Relaxed structures: SbAs3Se6

In SbAs3Se6, every As atom was replaced by P, Sc or Ga. Each began in the structure of SbAs3Se6, and the atoms and the lattice relaxed within its symmetry.

SbAs3Se6 (P21/m), relaxed in r2SCAN+D3(BJ) (VASP):
{"group": "P2_1/m", "cell": {"a": 11.61, "b": 3.808, "c": 12.088, "beta": 107.4}, "sites": [["As", "2e", 0.0853, 0.25, 0.8491], ["As", "2e", 0.3642, 0.75, 0.9465], ["As", "2e", 0.4116, 0.25, 0.3693], ["Sb", "2e", 0.169, 0.75, 0.4789], ["Se", "2e", 0.0166, 0.25, 0.369], ["Se", "2e", 0.1391, 0.75, 0.991], ["Se", "2e", 0.2528, 0.75, 0.2951], ["Se", "2e", 0.262, 0.25, 0.7839], ["Se", "2e", 0.3954, 0.25, 0.5626], ["Se", "2e", 0.4393, 0.25, 0.1054]]}

SbP3Se6 (P21/m), relaxed in rev-vdW-DF2 (VASP):
{"group": "P2_1/m", "cell": {"a": 11.484, "b": 3.725, "c": 11.884, "beta": 108.41}, "sites": [["P", "2e", 0.0951, 0.25, 0.8481], ["P", "2e", 0.3678, 0.75, 0.9478], ["P", "2e", 0.4013, 0.25, 0.3713], ["Sb", "2e", 0.169, 0.75, 0.4917], ["Se", "2e", 0.0122, 0.25, 0.3637], ["Se", "2e", 0.1442, 0.75, 0.9879], ["Se", "2e", 0.2491, 0.75, 0.2957], ["Se", "2e", 0.2674, 0.25, 0.7857], ["Se", "2e", 0.398, 0.25, 0.5632], ["Se", "2e", 0.4424, 0.25, 0.1037]]}

SbSc3Se6 (P21/m), relaxed in rev-vdW-DF2 (VASP):
{"group": "P2_1/m", "cell": {"a": 11.292, "b": 3.927, "c": 11.346, "beta": 109.93}, "sites": [["Sb", "2e", 0.4855, 0.75, 0.8121], ["Sc", "2e", 0.0629, 0.75, 0.6617], ["Sc", "2e", 0.1657, 0.25, 0.9904], ["Sc", "2e", 0.3425, 0.75, 0.4203], ["Se", "2e", 0.0125, 0.75, 0.8794], ["Se", "2e", 0.1115, 0.75, 0.4413], ["Se", "2e", 0.2263, 0.25, 0.7732], ["Se", "2e", 0.2944, 0.25, 0.2448], ["Se", "2e", 0.3763, 0.75, 0.0232], ["Se", "2e", 0.4205, 0.25, 0.5897]]}

SbGa3Se6 (P21/m), unstable to distortion according to a learned potential, relaxed in rev-vdW-DF2 (VASP):
{"group": "P2_1/m", "cell": {"a": 10.869, "b": 3.865, "c": 12.692, "beta": 109.75}, "sites": [["Ga", "2e", 0.0019, 0.25, 0.3864], ["Ga", "2e", 0.2088, 0.75, 0.1812], ["Ga", "2e", 0.3858, 0.25, 0.0287], ["Sb", "2e", 0.4223, 0.75, 0.6007], ["Se", "2e", 0.0368, 0.75, 0.2647], ["Se", "2e", 0.1522, 0.25, 0.583], ["Se", "2e", 0.1622, 0.25, 0.0487], ["Se", "2e", 0.3491, 0.25, 0.4296], ["Se", "2e", 0.3659, 0.75, 0.8972], ["Se", "2e", 0.4433, 0.75, 0.2285]]}

SbGa3Se6 (P21/m), held on the lattice of SbAs3Se6, relaxed in r2SCAN+D3(BJ) (VASP):
{"group": "P2_1/m", "cell": {"a": 11.611, "b": 3.807, "c": 12.087, "beta": 107.39}, "sites": [["Ga", "2e", 0.1452, 0.25, 0.8936], ["Ga", "2e", 0.3853, 0.75, 0.9327], ["Ga", "2e", 0.4197, 0.25, 0.3878], ["Sb", "2e", 0.1672, 0.75, 0.4706], ["Se", "2e", 0.0179, 0.25, 0.3643], ["Se", "2e", 0.1043, 0.75, 0.9846], ["Se", "2e", 0.2719, 0.75, 0.3018], ["Se", "2e", 0.2794, 0.25, 0.785], ["Se", "2e", 0.4136, 0.25, 0.0883], ["Se", "2e", 0.4194, 0.25, 0.59]]}

SbGa3Se6 (P21/m), held on the lattice of SbAs3Se6, relaxed in rev-vdW-DF2 (VASP):
{"group": "P2_1/m", "cell": {"a": 11.611, "b": 3.847, "c": 11.929, "beta": 108.24}, "sites": [["Ga", "2e", 0.134, 0.25, 0.8818], ["Ga", "2e", 0.3825, 0.75, 0.9304], ["Ga", "2e", 0.4164, 0.25, 0.3815], ["Sb", "2e", 0.171, 0.75, 0.4786], ["Se", "2e", 0.0171, 0.25, 0.3657], ["Se", "2e", 0.1014, 0.75, 0.9819], ["Se", "2e", 0.2666, 0.75, 0.2965], ["Se", "2e", 0.2751, 0.25, 0.7766], ["Se", "2e", 0.4129, 0.25, 0.0897], ["Se", "2e", 0.4175, 0.25, 0.5894]]}
